Crystal record: HfZr2TiN2 (Amm2)

The starting structure is that of Ti2N (P4_2/mnm), with 1/2 of the Ti replaced by Zr and 1/4 of the Ti replaced by Hf in one ordered arrangement.

Structure relaxed by PBE in the program Quantum ESPRESSO. Relaxed separately: the machine-learned potential PET-OMAD-S.

Computing times, on virtual CPUs of a shared server
Method | k-points | One run
PBE (Quantum ESPRESSO) | 12×8×8 | 2 min on 8 CPUs
PET-OMAD-S | n/a | under 1 s on 1 CPU
One run is the wall time to compute the 6-atom cell from scratch, at fixed geometry with those k-points, plus any analysis of its bands, orbitals and charges, which differs between methods.

The density of states is a broadened average over interpolated bands, and can be 20% or more from the value at the Fermi level itself.

Orthorhombic, Amm2 (No. 38), with a = 3.229 Å, b = 7.685 Å, c = 7.298 Å
N 2b (1/2, 0, 0.488), 2a (0, 0, 0.008)
Ti 2a (0, 0, 0.299)
Zr 4e (1/2, 0.206, 0.001)
Hf 2a (0, 0, 0.702)

At 0 K, PET-OMAD-S finds it unstable, with imaginary vibration at the zone centre (down to 87i cm⁻¹).

Property | PBE | PET-OMAD-S
Formation energy (eV/atom) | −1.246 | −1.416
Volume per atom (Å³) | 15.09 | 14.62
Density of states at E_F (states/eV per atom) | 0.50 | n/a

It has no band gap in PBE, and the states at the Fermi level are mainly Zr d and Ti d.